Relaxed structures: Mn3TeO8

In Mn3TeO8, every Te atom was replaced by S, Se or W. Each began in the structure of Mn3TeO8, and the atoms and the lattice relaxed within its symmetry.

Mn3TeO8 (P2), spin-polarized, relaxed in PBEsol (VASP):
{"group": "P2", "cell": {"a": 4.486, "b": 5.406, "c": 4.962, "beta": 91.94}, "sites": [["Mn", "1a", 0, 0.7017, 0], ["Mn", "1b", 0, 0.9905, 0.5], ["Mn", "1d", 0.5, 0.5144, 0.5], ["O", "2e", 0.2103, 0.9546, 0.1834], ["O", "2e", 0.2364, 0.7415, 0.6772], ["O", "2e", 0.2608, 0.2462, 0.6484], ["O", "2e", 0.2678, 0.4746, 0.1733], ["Te", "1c", 0.5, 0.1935, 0]]}

Mn3SO8 (P2), spin-polarized, not the ground state, relaxed in PBEsol (VASP):
{"group": "P2", "cell": {"a": 4.26, "b": 5.26, "c": 4.742, "beta": 91.07}, "sites": [["Mn", "1b", 0, 0.5024, 0.5], ["Mn", "1c", 0.5, 0.3039, 0], ["Mn", "1d", 0.5, 0.9988, 0.5], ["O", "2e", 0.2189, 0.7633, 0.6979], ["O", "2e", 0.2258, 0.5452, 0.166], ["O", "2e", 0.2348, 0.01, 0.1469], ["O", "2e", 0.2707, 0.2617, 0.6657], ["S", "1a", 0, 0.8007, 0]]}

Mn3SeO8 (P2), spin-polarized, not the ground state, relaxed in PBEsol (VASP):
{"group": "P2", "cell": {"a": 4.393, "b": 5.348, "c": 4.887, "beta": 91.09}, "sites": [["Mn", "1a", 0, 0.708, 0], ["Mn", "1b", 0, 0.9907, 0.5], ["Mn", "1d", 0.5, 0.5032, 0.5], ["O", "2e", 0.2176, 0.957, 0.1805], ["O", "2e", 0.2363, 0.7391, 0.6749], ["O", "2e", 0.2622, 0.2464, 0.6575], ["O", "2e", 0.2693, 0.4682, 0.1717], ["Se", "1c", 0.5, 0.2105, 0]]}

Mn3WO8 (P2), spin-polarized, not the ground state, relaxed in PBEsol (VASP):
{"group": "P2", "cell": {"a": 4.466, "b": 5.481, "c": 4.891, "beta": 90.65}, "sites": [["Mn", "1b", 0, 0.4867, 0.5], ["Mn", "1c", 0.5, 0.3073, 0], ["Mn", "1d", 0.5, 0.0081, 0.5], ["O", "2e", 0.2257, 0.5281, 0.1744], ["O", "2e", 0.2333, 0.7637, 0.6746], ["O", "2e", 0.2678, 0.0253, 0.1628], ["O", "2e", 0.271, 0.2635, 0.6694], ["W", "1a", 0, 0.8026, 0]]}
